Computed properties of V3WCo4Ge4 (Pm)

This crystal was modelled from VCoGe (Pnma) by replacing 25% of the V by W in an ordered pattern.

How was it computed?
r2SCAN: meta-GGA DFT (our DFT code), gave the structure
HSE06: hybrid DFT (our DFT code), relaxed for itself
PBEsol: plane-wave DFT (our DFT code), relaxed for itself
MACE-MPA-0: machine-learned potential, relaxed for itself

Computing times, on virtual CPUs of a shared AMD EPYC server
Method | k-points | One run
r2SCAN (our DFT code) | 6×9×5 | 4.1 min on 1 CPU
r2SCAN (VASP) | 6×9×5 | not given
PBEsol (our DFT code) | 6×9×5 | 2.2 min on 1 CPU
r2SCAN+rVV10 (our DFT code) | 6×9×5 | 2.4 min on 1 CPU
HSE06 (our DFT code) | 6×9×5 | 3 min on 8 CPUs
MACE-MPA-0 | n/a | under 1 s on 1 CPU
One run is the wall time to compute the 12-atom cell from scratch, at fixed geometry with those k-points, plus any analysis of its bands, orbitals and charges, which differs between methods.

The properties listed below are for a state with no moment on Co. HSE06 tends to make a metal's bands too wide and its moments too large, so a GGA is often nearer to measurement. The density of states is a broadened average over interpolated bands, and can be 20% or more from the value at the Fermi level itself.

What does the calculation predict?
Method | Formation energy (eV/atom) | Volume per atom (Å³) | Bulk modulus (GPa) | Density of states within 0.4 eV of E_F (states/eV per atom)
r2SCAN | −0.170 | 12.71 | n/a | 0.77
HSE06 | −0.068 | 12.53 | n/a | 0.34
PBEsol | −0.311 | 12.58 | n/a | 0.88
MACE-MPA-0 | −0.243 | 12.99 | 207 | n/a

It has no band gap in r2SCAN, and the states at the Fermi level are mainly V d and Co d. It has none in HSE06 either.

What is known of its stability?
At 0 K, MACE-MPA-0 finds no imaginary vibration in a supercell of 48 atoms. Its r2SCAN energy of mixing from VCoGe and WCoGe in the Pnma structure is −6 meV/atom.

Where are the atoms?
The crystal is monoclinic (Pm). Its primitive cell in POSCAR format:
V3WCo4Ge4
1.0
6.061 0 -0.0059
0 3.6254 0
-0.0068 0 6.9397
W V Co Ge
1 3 4 4
Direct
0.5273 0.25 0.6774
0.4717 0.75 0.3221
0.9772 0.75 0.1825
0.0288 0.25 0.8202
0.6377 0.25 0.0582
0.3616 0.75 0.9398
0.8547 0.75 0.5596
0.1408 0.25 0.4401
0.7646 0.25 0.3696
0.2287 0.75 0.6245
0.7454 0.75 0.8816
0.2615 0.25 0.1243